Relaxed structures: WMoS2Se2

A uniaxial stress strained WMoS2Se2 along [11-20]. Positive strain is tensile. The atoms and the rest of the lattice relaxed, so that the only stress is the imposed one.

WMoS2Se2 (P3m1), -2% uniaxial strain along [11-20], relaxed in PBE+D3(BJ) (VASP):
{"group": "Cm", "cell": {"a": 5.588, "b": 3.15, "c": 24.923, "beta": 90.01}, "sites": [["Mo", "2a", 0.0003, 0, 0.3679], ["Mo", "2a", 0.0006, 0, 0.8771], ["S", "2a", 0.1685, 0.5, 0.3062], ["S", "2a", 0.1685, 0.5, 0.8148], ["S", "2a", 0.1686, 0.5, 0.9394], ["S", "2a", 0.4982, 0.5, 0.1897], ["Se", "2a", 0.1684, 0.5, 0.4369], ["Se", "2a", 0.4979, 0.5, 0.5583], ["Se", "2a", 0.498, 0.5, 0.6965], ["Se", "2a", 0.4983, 0.5, 0.058], ["W", "2a", 0.1663, 0.5, 0.6274], ["W", "2a", 0.1664, 0.5, 0.1275]]}

WMoS2Se2 (P3m1), -1% uniaxial strain along [11-20], relaxed in PBE+D3(BJ) (VASP):
{"group": "Cm", "cell": {"a": 5.577, "b": 3.182, "c": 24.887, "beta": 90.0}, "sites": [["Mo", "2a", 0.0001, 0, 0.368], ["Mo", "2a", 0.0003, 0, 0.8771], ["S", "2a", 0.1676, 0.5, 0.3063], ["S", "2a", 0.1676, 0.5, 0.8149], ["S", "2a", 0.1676, 0.5, 0.9393], ["S", "2a", 0.4991, 0.5, 0.1897], ["Se", "2a", 0.1676, 0.5, 0.4369], ["Se", "2a", 0.499, 0.5, 0.5584], ["Se", "2a", 0.499, 0.5, 0.6964], ["Se", "2a", 0.4991, 0.5, 0.0582], ["W", "2a", 0.1665, 0.5, 0.6274], ["W", "2a", 0.1665, 0.5, 0.1275]]}

WMoS2Se2 (P3m1), +1% uniaxial strain along [11-20], relaxed in PBE+D3(BJ) (VASP):
{"group": "Cm", "cell": {"a": 5.555, "b": 3.247, "c": 24.815, "beta": 90.0}, "sites": [["Mo", "2a", 0.0002, 0, 0.368], ["Mo", "2a", 0.0003, 0, 0.8771], ["S", "2a", 0.3343, 0, 0.3065], ["S", "2a", 0.3344, 0, 0.815], ["S", "2a", 0.3344, 0, 0.9391], ["S", "2a", 0.499, 0.5, 0.1895], ["Se", "2a", 0.3343, 0, 0.4367], ["Se", "2a", 0.4989, 0.5, 0.5586], ["Se", "2a", 0.4989, 0.5, 0.6962], ["Se", "2a", 0.499, 0.5, 0.0584], ["W", "2a", 0.3331, 0, 0.6274], ["W", "2a", 0.3332, 0, 0.1275]]}

WMoS2Se2 (P3m1), +2% uniaxial strain along [11-20], relaxed in PBE+D3(BJ) (VASP):
{"group": "Cm", "cell": {"a": 5.543, "b": 3.279, "c": 24.779, "beta": 90.0}, "sites": [["Mo", "2a", 0.0007, 0, 0.632], ["Mo", "2a", 0.001, 0, 0.1229], ["S", "2a", 0.3357, 0, 0.0609], ["S", "2a", 0.3357, 0, 0.1849], ["S", "2a", 0.3357, 0, 0.6934], ["S", "2a", 0.4974, 0.5, 0.8106], ["Se", "2a", 0.3356, 0, 0.5634], ["Se", "2a", 0.4976, 0.5, 0.9415], ["Se", "2a", 0.4976, 0.5, 0.304], ["Se", "2a", 0.4977, 0.5, 0.4413], ["W", "2a", 0.3325, 0, 0.8725], ["W", "2a", 0.3328, 0, 0.3726]]}

WMoS2Se2 (P3m1), +2% uniaxial strain along [11-20], other dimensions held, relaxed in PBE+D3(BJ) (VASP):
{"group": "Cm", "cell": {"a": 5.568, "b": 3.279, "c": 24.853, "beta": 90.0}, "sites": [["Mo", "2a", 0.0006, 0, 0.6319], ["Mo", "2a", 0.0009, 0, 0.1229], ["S", "2a", 0.3353, 0, 0.6931], ["S", "2a", 0.3353, 0, 0.0612], ["S", "2a", 0.3353, 0, 0.1847], ["S", "2a", 0.4978, 0.5, 0.8109], ["Se", "2a", 0.3352, 0, 0.5636], ["Se", "2a", 0.4979, 0.5, 0.9412], ["Se", "2a", 0.4981, 0.5, 0.4411], ["Se", "2a", 0.4981, 0.5, 0.3043], ["W", "2a", 0.3325, 0, 0.8724], ["W", "2a", 0.3329, 0, 0.3727]]}
